Computed properties of Fe2PtNi5 (Cmmm)

The starting structure is that of Ni3Fe (Pm-3m), with 1/6 of the Ni replaced by Pt in one ordered arrangement.

Structure relaxed by PBEsol in the program VASP. Also run on that structure: r2SCAN (VASP). Relaxed separately: the machine-learned potential MACE-MPA-0.

Computing times, on virtual CPUs of a shared server
Method | k-points | One run
PBEsol (VASP) | 8×8×11 | 3 min on 8 CPUs
r2SCAN (VASP) | 8×8×11 | 6.2 min on 16 CPUs
MACE-MPA-0 | n/a | under 1 s on 1 CPU
One run is the wall time to compute the 8-atom cell from scratch, at fixed geometry with those k-points, plus any analysis of its bands, orbitals and charges, which differs between methods.

The density of states is a broadened average over interpolated bands, and can be 20% or more from the value at the Fermi level itself. The spins were started parallel, and another order may lie lower.

The crystal is orthorhombic (Cmmm). Its primitive cell in POSCAR format:
Fe2PtNi5
1.0
3.5705 -3.5718 0
3.5705 3.5718 0
0 0 3.5445
Fe Ni Pt
2 5 1
Direct
0.7611 0.7611 0
0.2389 0.2389 0
0.7574 0.2426 0
0 0.5 0.5
0.2426 0.7574 0
0.5 0 0.5
0 0 0.5
0.5 0.5 0.5

Property | PBEsol | MACE-MPA-0 | r2SCAN
Formation energy (eV/atom) | −0.109 | −0.122 | n/a
Spin moment per atom (μB) | 1.17 | n/a | 1.30
Volume per atom (Å³) | 11.30 | 11.86 | n/a
Bulk modulus (GPa) | n/a | 215 | n/a
Density of states at E_F (states/eV per atom) | 0.79 | n/a | 0.60

It has no band gap in PBEsol, and the states at the Fermi level are mainly Ni d and Fe d.

At 0 K, MACE-MPA-0 finds no imaginary vibration in a supercell of 64 atoms.